Crystal record: PtMnFeO4 (Imma)

The starting structure is that of Mn2SnO4 (Imma), with the Mn on one of its sites replaced by Fe, and Sn replaced by Pt.

VASP relaxed the atoms and the lattice in PBE+U, with PBE PAW potentials (O, Mn_pv, Fe_pv, Pt), a 520 eV cutoff, Gaussian smearing of 0.05 eV, U = 3.9 eV on Mn d, U = 5.3 eV on Fe d and 5×5×5 k-points along the computed cell's own vectors. r2SCAN was run once at that geometry, with no U, from the same starting spins. The spins are collinear and spin–orbit coupling is left out, so no moment has an orbital part. An atom's moment is the part within a sphere round it, so the atoms' moments needn't add up to the cell's. In a test, such moments on V to Ni lay typically 0.2 to 0.4 μB from measured ordered moments. In a test, a search of spin orders like the one below ended with antiparallel spins for three in four known antiferromagnets, and with parallel ones for seven in eight ferromagnets.

Computing times, on virtual CPUs of a shared Intel Xeon server
Method | k-points | Work | Runs | Total CPU time
PBE+U (VASP) | 5×5×5 | 1 cell of 14 atoms, relaxed | 7 | 96 min
r2SCAN (VASP) | 5×5×5 | 1 cell of 14 atoms, fixed geometry | 1 | 56 min
A total includes any relaxation, mostly from another method's geometry, and further runs for band edges, spin states, other properties or references, whose cells and meshes can differ.

The PBE+U formation energy is against the pure elements, each relaxed by the same method but with no U on Mn or Fe. It includes the fitted corrections of Wang et al. (2021) that the Materials Project uses: −0.687 eV for each O, −1.668 eV for each Mn and −2.256 eV for each Fe. In a test on known compounds, such values lay typically 0.05 eV per atom from measured enthalpies, and over 0.18 in one case of ten. It doesn't show whether the crystal is stable against other compounds.

Net spin moment of the 14-atom cell: PBE+U gives 2.00 μB, r2SCAN gives 1.98 μB
Formation energy: PBE+U gives −1.468 eV/atom
Volume: PBE+U gives 12.26 Å³ per atom

In PBE+U the state given has antiparallel spins that don't cancel, and a gap at the computed k-points. Its spins started with sizes of 5 μB on Mn and 5 μB on Fe. The crystal was first relaxed from a start with parallel spins, and two other patterns of signs were then tried at that geometry. The lower lay 30 meV per atom of Fe or Mn below the first state, so it was relaxed in its turn and is the one given. The first had parallel spins, with a net moment of 18.00 μB for this cell. An order that wasn't tried may lie lower. The relaxation kept the symmetry of the atoms and their starting spins. Any distortions of under 0.02 Å were then averaged out.

The crystal is orthorhombic (Imma). Its 14-atom cell in POSCAR format:
PtMnFeO4
1.0
-3.0164 3.1452 4.5222
3.0164 -3.1452 4.5222
3.0164 3.1452 -4.5222
O Mn Fe Pt
8 2 2 2
Direct
0.2489 0.2781 0.5292
0.2489 0.7197 0.9708
0.792 0.2738 0.5182
0.2556 0.2738 0.9818
0.7444 0.7262 0.0182
0.208 0.7262 0.4818
0.7511 0.2803 0.0292
0.7511 0.7219 0.4708
0.6034 0.8534 0.75
0.3966 0.1466 0.25
0 0 0.5
0 0.5 0
0 0.5 0.5
0.5 0.5 0

Spin moments in μB, in the same order of atoms:
PBE+U: 0.00 0.00 −0.02 −0.02 −0.02 −0.02 0.00 0.00 4.55 4.55 −3.72 −3.72 0.06 0.06
r2SCAN: 0.01 0.01 −0.08 −0.08 −0.08 −0.08 0.01 0.01 4.43 4.43 −3.78 −3.78 0.26 0.26